Relaxed structures: AuInSn3

A uniaxial stress strained AuInSn3 along [001]. Positive strain is tensile. Indices refer to the conventional cell of the ordered crystal (Cc). The atoms and the rest of the lattice relaxed, so that the only stress is the imposed one.

AuInSn3 (Cc), relaxed in r2SCAN (VASP):
{"group": "Cc", "cell": {"a": 11.671, "b": 6.555, "c": 6.592, "beta": 90.63}, "sites": [["Au", "4a", 0.2405, 0.2514, 0.4996], ["In", "4a", 0.3693, 0.0933, 0.8426], ["Sn", "4a", 0.1074, 0.4157, 0.8276], ["Sn", "4a", 0.118, 0.091, 0.1576], ["Sn", "4a", 0.3747, 0.4219, 0.1726]]}

AuInSn3 (Cc), relaxed in PBE (Quantum ESPRESSO):
{"group": "Cc", "cell": {"a": 11.778, "b": 6.643, "c": 6.689, "beta": 90.99}, "sites": [["Au", "4a", 0.2405, 0.2517, 0.4991], ["In", "4a", 0.3698, 0.0932, 0.8415], ["Sn", "4a", 0.1093, 0.4121, 0.8253], ["Sn", "4a", 0.1174, 0.09, 0.1591], ["Sn", "4a", 0.3729, 0.4182, 0.1751]]}

AuInSn3 (Cc), -0.5% uniaxial strain along [001], relaxed in r2SCAN (VASP):
{"group": "Cc", "cell": {"a": 11.706, "b": 6.561, "c": 6.558, "beta": 90.54}, "sites": [["Au", "4a", 0.2595, 0.2486, 0.0004], ["In", "4a", 0.1304, 0.4077, 0.658], ["Sn", "4a", 0.1252, 0.0775, 0.3278], ["Sn", "4a", 0.3824, 0.4101, 0.3421], ["Sn", "4a", 0.3927, 0.0834, 0.6718]]}

AuInSn3 (Cc), -0.5% uniaxial strain along [001], relaxed in PBE (Quantum ESPRESSO):
{"group": "Cc", "cell": {"a": 11.798, "b": 6.655, "c": 6.655, "beta": 90.91}, "sites": [["Au", "4a", 0.2405, 0.2517, 0.4992], ["In", "4a", 0.3699, 0.0925, 0.8414], ["Sn", "4a", 0.1091, 0.4129, 0.8259], ["Sn", "4a", 0.1172, 0.0894, 0.159], ["Sn", "4a", 0.3731, 0.4188, 0.1745]]}

AuInSn3 (Cc), -1% uniaxial strain along [001], relaxed in r2SCAN (VASP):
{"group": "Cc", "cell": {"a": 11.745, "b": 6.566, "c": 6.526, "beta": 90.45}, "sites": [["Au", "4a", 0.2594, 0.2486, 0.0003], ["In", "4a", 0.1301, 0.4087, 0.6586], ["Sn", "4a", 0.1251, 0.0768, 0.3281], ["Sn", "4a", 0.3828, 0.4111, 0.3418], ["Sn", "4a", 0.3927, 0.0826, 0.6711]]}

AuInSn3 (Cc), -1% uniaxial strain along [001], relaxed in PBE (Quantum ESPRESSO):
{"group": "Cc", "cell": {"a": 11.829, "b": 6.663, "c": 6.622, "beta": 90.86}, "sites": [["Au", "4a", 0.2594, 0.2483, 0.0007], ["In", "4a", 0.13, 0.4082, 0.6587], ["Sn", "4a", 0.1267, 0.0805, 0.3258], ["Sn", "4a", 0.383, 0.4114, 0.3411], ["Sn", "4a", 0.391, 0.0863, 0.6737]]}

AuInSn3 (Cc), -1.5% uniaxial strain along [001], relaxed in r2SCAN (VASP):
{"group": "Cc", "cell": {"a": 11.783, "b": 6.573, "c": 6.493, "beta": 90.51}, "sites": [["Au", "4a", 0.2594, 0.2488, 0.0002], ["In", "4a", 0.1298, 0.4096, 0.6584], ["Sn", "4a", 0.1249, 0.0758, 0.3277], ["Sn", "4a", 0.3832, 0.4118, 0.3425], ["Sn", "4a", 0.3929, 0.0816, 0.6712]]}

AuInSn3 (Cc), -1.5% uniaxial strain along [001], relaxed in PBE (Quantum ESPRESSO):
{"group": "Cc", "cell": {"a": 11.865, "b": 6.673, "c": 6.588, "beta": 90.94}, "sites": [["Au", "4a", 0.2594, 0.2484, 0.0007], ["In", "4a", 0.1299, 0.4091, 0.6583], ["Sn", "4a", 0.1264, 0.0796, 0.3254], ["Sn", "4a", 0.3832, 0.4121, 0.3418], ["Sn", "4a", 0.3913, 0.0853, 0.6738]]}

AuInSn3 (Cc), -1.5% uniaxial strain along [001], other dimensions held, relaxed in r2SCAN (VASP):
{"group": "Cc", "cell": {"a": 11.671, "b": 6.556, "c": 6.493, "beta": 90.58}, "sites": [["Au", "4a", 0.2593, 0.2487, 0.0001], ["In", "4a", 0.1299, 0.408, 0.6577], ["Sn", "4a", 0.1248, 0.0778, 0.3281], ["Sn", "4a", 0.3831, 0.4105, 0.3427], ["Sn", "4a", 0.393, 0.083, 0.6713]]}

AuInSn3 (Cc), -1.5% uniaxial strain along [001], other dimensions held, relaxed in PBE (Quantum ESPRESSO):
{"group": "Cc", "cell": {"a": 11.78, "b": 6.642, "c": 6.588, "beta": 90.99}, "sites": [["Au", "4a", 0.2593, 0.2482, 0.0006], ["In", "4a", 0.1299, 0.4078, 0.6577], ["Sn", "4a", 0.126, 0.0808, 0.325], ["Sn", "4a", 0.3832, 0.4107, 0.3422], ["Sn", "4a", 0.3918, 0.0861, 0.6746]]}
